Tetragonal Gd4MnFe3Si4 from first principles

Gd4MnFe3Si4 was built from GdMnSi (P4/nmm) by replacing 75% of the Mn by Fe in an ordered pattern.

How was it computed?
The geometry is from PBEsol (VASP, 500 eV cutoff) under symmetry constraints. Values from the machine-learned potential MACE-MPA-0 follow a separate relaxation.

Computing times, on virtual CPUs of a shared Intel Xeon server
Method | k-points | One run
PBEsol (VASP) | 6×6×6 | not given
MACE-MPA-0 | n/a | under 1 s on 1 CPU
PBEsol+DMFT (w2dynamics) | 6×6×6 | 16 min on 8 CPUs
One run is the wall time to compute the 12-atom cell from scratch, at fixed geometry with those k-points, plus any analysis of its bands, orbitals and charges, which differs between methods. DMFT's k-points and times are for primitive cells, which can have fewer atoms, and one run covers its bands and all the iterations of its loop.

The formation energy's elemental references include antiferromagnetic fcc Mn. PBEsol: Without U the 4f levels lie too near the Fermi level. The density of states is a broadened average over interpolated bands, and can be 20% or more from the value at the Fermi level itself. The spins were started parallel, and another order may lie lower.

Where are the atoms?
{"space_group": "I-42m (No. 121)", "abc_angstrom": [5.666, 5.666, 13.095], "angles": [90, 90, 90], "sites": [["Si", "8i", 0.2522, 0.2522, 0.4106], ["Fe", "4c", 0, 0.5, 0], ["Fe", "2a", 0, 0, 0], ["Mn", "2b", 0, 0, 0.5], ["Gd", "8i", 0.2491, 0.2491, 0.1583]]}

What does the calculation predict?
Property | Method and value
Formation energy (eV/atom) | PBEsol gives −0.663, MACE-MPA-0 gives −0.612
Spin moment per atom (μB) | PBEsol gives 2.54
Volume per atom (Å³) | PBEsol gives 17.52, MACE-MPA-0 gives 18.13
Bulk modulus (GPa) | MACE-MPA-0 gives 83
Density of states within 0.4 eV of E_F (states/eV per atom) | PBEsol gives 0.99

It has no band gap in PBEsol, and the states at the Fermi level are mainly Fe d and Mn d. Dynamical mean-field theory (PBEsol+DMFT in w2dynamics; U = 6.6 eV and J = 0.82 eV on Fe d; U = 6 eV and J = 0.76 eV on Mn d; no 4f states) describes the paramagnet at 600 K. Such results depend on U and J. The paramagnet is a metal whose quasiparticles are damped, so its mass enhancement is rough. It has a mass enhancement of 1.6 and unscreened d moments of up to 1.3 μB.

What is known of its stability?
At 0 K, MACE-MPA-0 finds no imaginary vibration in a supercell of 48 atoms. Its PBEsol energy of mixing from GdMnSi and GdFeSi in the P4/nmm structure is +10 meV/atom.